Relaxed structures: LaSc5O9

A uniaxial stress strained LaSc5O9 along [010]. Positive strain is tensile. Indices refer to the conventional cell of the ordered crystal (Cm). The atoms and the rest of the lattice relaxed, so that the only stress is the imposed one.

LaSc5O9 (Cm), relaxed in r2SCAN:
{"group": "Cm", "cell": {"a": 13.795, "b": 3.262, "c": 8.174, "beta": 101.43}, "sites": [["La", "2a", 0.3654, 0.5, 0.5111], ["O", "2a", 0.0116, 0, 0.0022], ["O", "2a", 0.0397, 0, 0.6661], ["O", "2a", 0.1224, 0.5, 0.2739], ["O", "2a", 0.1743, 0.5, 0.9656], ["O", "2a", 0.204, 0.5, 0.6236], ["O", "2a", 0.2696, 0, 0.366], ["O", "2a", 0.3262, 0, 0.0411], ["O", "2a", 0.3777, 0, 0.7474], ["O", "2a", 0.4756, 0.5, 0.3265], ["Sc", "2a", 0.0355, 0.5, 0.8189], ["Sc", "2a", 0.1339, 0, 0.4828], ["Sc", "2a", 0.1849, 0, 0.1315], ["Sc", "2a", 0.3035, 0.5, 0.8724], ["Sc", "2a", 0.4758, 0, 0.1709]]}

LaSc5O9 (Cm), -0.8% uniaxial strain along [010], relaxed in r2SCAN:
{"group": "Cm", "cell": {"a": 13.837, "b": 3.236, "c": 8.184, "beta": 101.33}, "sites": [["La", "2a", 0.3658, 0.5, 0.5114], ["O", "2a", 0.0115, 0, 0.0022], ["O", "2a", 0.0396, 0, 0.6657], ["O", "2a", 0.1222, 0.5, 0.2734], ["O", "2a", 0.1741, 0.5, 0.9648], ["O", "2a", 0.2043, 0.5, 0.6231], ["O", "2a", 0.2696, 0, 0.3658], ["O", "2a", 0.3264, 0, 0.0417], ["O", "2a", 0.3776, 0, 0.7481], ["O", "2a", 0.4755, 0.5, 0.3268], ["Sc", "2a", 0.0354, 0.5, 0.8197], ["Sc", "2a", 0.134, 0, 0.4826], ["Sc", "2a", 0.1852, 0, 0.132], ["Sc", "2a", 0.3032, 0.5, 0.8721], ["Sc", "2a", 0.4756, 0, 0.1706]]}

LaSc5O9 (Cm), -0.8% uniaxial strain along [010], relaxed in PBEsol:
{"group": "Cm", "cell": {"a": 13.745, "b": 3.22, "c": 8.137, "beta": 101.28}, "sites": [["La", "2a", 0.3658, 0.5, 0.512], ["O", "2a", 0.0112, 0, 0.0021], ["O", "2a", 0.0392, 0, 0.6654], ["O", "2a", 0.1227, 0.5, 0.2738], ["O", "2a", 0.1741, 0.5, 0.965], ["O", "2a", 0.2045, 0.5, 0.6233], ["O", "2a", 0.27, 0, 0.366], ["O", "2a", 0.3261, 0, 0.0416], ["O", "2a", 0.3774, 0, 0.7474], ["O", "2a", 0.476, 0.5, 0.3275], ["Sc", "2a", 0.0353, 0.5, 0.8193], ["Sc", "2a", 0.1339, 0, 0.482], ["Sc", "2a", 0.1852, 0, 0.1319], ["Sc", "2a", 0.3032, 0.5, 0.8719], ["Sc", "2a", 0.4755, 0, 0.1708]]}

LaSc5O9 (Cm), -1.6% uniaxial strain along [010], relaxed in r2SCAN:
{"group": "Cm", "cell": {"a": 13.879, "b": 3.21, "c": 8.193, "beta": 101.24}, "sites": [["La", "2a", 0.3661, 0.5, 0.5117], ["O", "2a", 0.0115, 0, 0.0022], ["O", "2a", 0.0395, 0, 0.6654], ["O", "2a", 0.1221, 0.5, 0.273], ["O", "2a", 0.1739, 0.5, 0.9641], ["O", "2a", 0.2045, 0.5, 0.6226], ["O", "2a", 0.2697, 0, 0.3655], ["O", "2a", 0.3265, 0, 0.0423], ["O", "2a", 0.3774, 0, 0.7487], ["O", "2a", 0.4754, 0.5, 0.3271], ["Sc", "2a", 0.0353, 0.5, 0.8204], ["Sc", "2a", 0.1342, 0, 0.4823], ["Sc", "2a", 0.1855, 0, 0.1325], ["Sc", "2a", 0.3029, 0.5, 0.8718], ["Sc", "2a", 0.4755, 0, 0.1703]]}

LaSc5O9 (Cm), -1.6% uniaxial strain along [010], relaxed in PBEsol:
{"group": "Cm", "cell": {"a": 13.786, "b": 3.194, "c": 8.148, "beta": 101.2}, "sites": [["La", "2a", 0.3662, 0.5, 0.5123], ["O", "2a", 0.0112, 0, 0.0022], ["O", "2a", 0.0391, 0, 0.665], ["O", "2a", 0.1225, 0.5, 0.2733], ["O", "2a", 0.1739, 0.5, 0.9642], ["O", "2a", 0.2047, 0.5, 0.6228], ["O", "2a", 0.27, 0, 0.3658], ["O", "2a", 0.3262, 0, 0.0422], ["O", "2a", 0.3772, 0, 0.7481], ["O", "2a", 0.4759, 0.5, 0.3279], ["Sc", "2a", 0.0352, 0.5, 0.8201], ["Sc", "2a", 0.134, 0, 0.4817], ["Sc", "2a", 0.1855, 0, 0.1324], ["Sc", "2a", 0.3029, 0.5, 0.8716], ["Sc", "2a", 0.4754, 0, 0.1705]]}

LaSc5O9 (Cm), -2.4% uniaxial strain along [010], relaxed in r2SCAN:
{"group": "Cm", "cell": {"a": 13.92, "b": 3.184, "c": 8.203, "beta": 101.16}, "sites": [["La", "2a", 0.3665, 0.5, 0.5119], ["O", "2a", 0.0114, 0, 0.0022], ["O", "2a", 0.0394, 0, 0.665], ["O", "2a", 0.122, 0.5, 0.2727], ["O", "2a", 0.1737, 0.5, 0.9634], ["O", "2a", 0.2048, 0.5, 0.6222], ["O", "2a", 0.2697, 0, 0.3653], ["O", "2a", 0.3267, 0, 0.0429], ["O", "2a", 0.3773, 0, 0.7493], ["O", "2a", 0.4753, 0.5, 0.3275], ["Sc", "2a", 0.0352, 0.5, 0.8211], ["Sc", "2a", 0.1343, 0, 0.482], ["Sc", "2a", 0.1858, 0, 0.133], ["Sc", "2a", 0.3026, 0.5, 0.8714], ["Sc", "2a", 0.4753, 0, 0.17]]}

LaSc5O9 (Cm), -2.4% uniaxial strain along [010], relaxed in PBEsol:
{"group": "Cm", "cell": {"a": 13.826, "b": 3.168, "c": 8.158, "beta": 101.12}, "sites": [["La", "2a", 0.3666, 0.5, 0.5126], ["O", "2a", 0.0111, 0, 0.0022], ["O", "2a", 0.039, 0, 0.6646], ["O", "2a", 0.1224, 0.5, 0.2729], ["O", "2a", 0.1737, 0.5, 0.9634], ["O", "2a", 0.205, 0.5, 0.6223], ["O", "2a", 0.27, 0, 0.3656], ["O", "2a", 0.3264, 0, 0.0428], ["O", "2a", 0.3771, 0, 0.7487], ["O", "2a", 0.4759, 0.5, 0.3283], ["Sc", "2a", 0.0351, 0.5, 0.8208], ["Sc", "2a", 0.1341, 0, 0.4814], ["Sc", "2a", 0.1858, 0, 0.1329], ["Sc", "2a", 0.3026, 0.5, 0.8713], ["Sc", "2a", 0.4752, 0, 0.1702]]}

LaSc5O9 (Cm), -2.4% uniaxial strain along [010], other dimensions held, relaxed in r2SCAN:
{"group": "Cm", "cell": {"a": 13.796, "b": 3.184, "c": 8.174, "beta": 101.43}, "sites": [["La", "2a", 0.3666, 0.5, 0.512], ["O", "2a", 0.0108, 0, 0.002], ["O", "2a", 0.0396, 0, 0.6652], ["O", "2a", 0.1225, 0.5, 0.2728], ["O", "2a", 0.1738, 0.5, 0.9636], ["O", "2a", 0.2046, 0.5, 0.6227], ["O", "2a", 0.2701, 0, 0.3651], ["O", "2a", 0.3265, 0, 0.0433], ["O", "2a", 0.3771, 0, 0.7496], ["O", "2a", 0.476, 0.5, 0.328], ["Sc", "2a", 0.0352, 0.5, 0.8208], ["Sc", "2a", 0.1338, 0, 0.4814], ["Sc", "2a", 0.1856, 0, 0.1325], ["Sc", "2a", 0.303, 0.5, 0.8711], ["Sc", "2a", 0.475, 0, 0.1699]]}

LaSc5O9 (Cm), -2.4% uniaxial strain along [010], other dimensions held, relaxed in PBEsol:
{"group": "Cm", "cell": {"a": 13.698, "b": 3.168, "c": 8.129, "beta": 101.37}, "sites": [["La", "2a", 0.3666, 0.5, 0.5126], ["O", "2a", 0.0105, 0, 0.002], ["O", "2a", 0.0393, 0, 0.6648], ["O", "2a", 0.1229, 0.5, 0.273], ["O", "2a", 0.1738, 0.5, 0.9636], ["O", "2a", 0.2048, 0.5, 0.6229], ["O", "2a", 0.2704, 0, 0.3653], ["O", "2a", 0.3262, 0, 0.0432], ["O", "2a", 0.3768, 0, 0.749], ["O", "2a", 0.4764, 0.5, 0.3287], ["Sc", "2a", 0.0351, 0.5, 0.8204], ["Sc", "2a", 0.1337, 0, 0.4808], ["Sc", "2a", 0.1856, 0, 0.1324], ["Sc", "2a", 0.303, 0.5, 0.871], ["Sc", "2a", 0.4748, 0, 0.1701]]}
